Relaxed structures: Sn3SiC

Hydrostatic pressure was applied to Sn3SiC. The atoms and the lattice relaxed at each pressure.

Sn3SiC (Ima2), relaxed in r2SCAN (VASP):
{"group": "Ima2", "cell": {"a": 2.946, "b": 5.699, "c": 24.529}, "sites": [["C", "4b", 0.25, 0.5705, 0.9303], ["Si", "4b", 0.25, 0.6688, 0.3816], ["Sn", "4b", 0.25, 0.7457, 0.5195], ["Sn", "4b", 0.25, 0.7474, 0.6458], ["Sn", "4b", 0.25, 0.749, 0.7729]]}

Sn3SiC (Ima2), relaxed in PBEsol (Quantum ESPRESSO):
{"group": "Ima2", "cell": {"a": 2.919, "b": 5.686, "c": 24.31}, "sites": [["C", "4b", 0.25, 0.5671, 0.9303], ["Si", "4b", 0.25, 0.6695, 0.3818], ["Sn", "4b", 0.25, 0.7447, 0.5197], ["Sn", "4b", 0.25, 0.7479, 0.6457], ["Sn", "4b", 0.25, 0.7496, 0.7726]]}

Sn3SiC (Ima2), at 1 GPa, relaxed in r2SCAN (VASP):
{"group": "Ima2", "cell": {"a": 2.936, "b": 5.675, "c": 24.407}, "sites": [["C", "4b", 0.25, 0.5705, 0.9304], ["Si", "4b", 0.25, 0.6689, 0.3815], ["Sn", "4b", 0.25, 0.7454, 0.5197], ["Sn", "4b", 0.25, 0.7474, 0.6458], ["Sn", "4b", 0.25, 0.7487, 0.7726]]}

Sn3SiC (Ima2), at 1 GPa, relaxed in PBEsol (Quantum ESPRESSO):
{"group": "Ima2", "cell": {"a": 2.91, "b": 5.661, "c": 24.196}, "sites": [["C", "4b", 0.25, 0.5672, 0.9304], ["Si", "4b", 0.25, 0.6696, 0.3817], ["Sn", "4b", 0.25, 0.7443, 0.5199], ["Sn", "4b", 0.25, 0.7478, 0.6457], ["Sn", "4b", 0.25, 0.7493, 0.7724]]}

Sn3SiC (Ima2), at 2 GPa, relaxed in r2SCAN (VASP):
{"group": "Ima2", "cell": {"a": 2.926, "b": 5.652, "c": 24.297}, "sites": [["C", "4b", 0.25, 0.0706, 0.9305], ["Si", "4b", 0.25, 0.169, 0.3813], ["Sn", "4b", 0.25, 0.2451, 0.5199], ["Sn", "4b", 0.25, 0.2475, 0.6458], ["Sn", "4b", 0.25, 0.2485, 0.7724]]}

Sn3SiC (Ima2), at 2 GPa, relaxed in PBEsol (Quantum ESPRESSO):
{"group": "Ima2", "cell": {"a": 2.901, "b": 5.637, "c": 24.089}, "sites": [["C", "4b", 0.25, 0.5674, 0.9305], ["Si", "4b", 0.25, 0.6697, 0.3815], ["Sn", "4b", 0.25, 0.7441, 0.52], ["Sn", "4b", 0.25, 0.7478, 0.6458], ["Sn", "4b", 0.25, 0.749, 0.7721]]}

Sn3SiC (Ima2), at 4 GPa, relaxed in r2SCAN (VASP):
{"group": "Ima2", "cell": {"a": 2.908, "b": 5.61, "c": 24.103}, "sites": [["C", "4b", 0.25, 0.5708, 0.9308], ["Si", "4b", 0.25, 0.6692, 0.3811], ["Sn", "4b", 0.25, 0.7448, 0.5203], ["Sn", "4b", 0.25, 0.7475, 0.6458], ["Sn", "4b", 0.25, 0.7483, 0.772]]}

Sn3SiC (Ima2), at 4 GPa, relaxed in PBEsol (Quantum ESPRESSO):
{"group": "Ima2", "cell": {"a": 2.885, "b": 5.594, "c": 23.897}, "sites": [["C", "4b", 0.25, 0.0677, 0.9309], ["Si", "4b", 0.25, 0.17, 0.3813], ["Sn", "4b", 0.25, 0.2437, 0.5203], ["Sn", "4b", 0.25, 0.2479, 0.6458], ["Sn", "4b", 0.25, 0.2487, 0.7718]]}
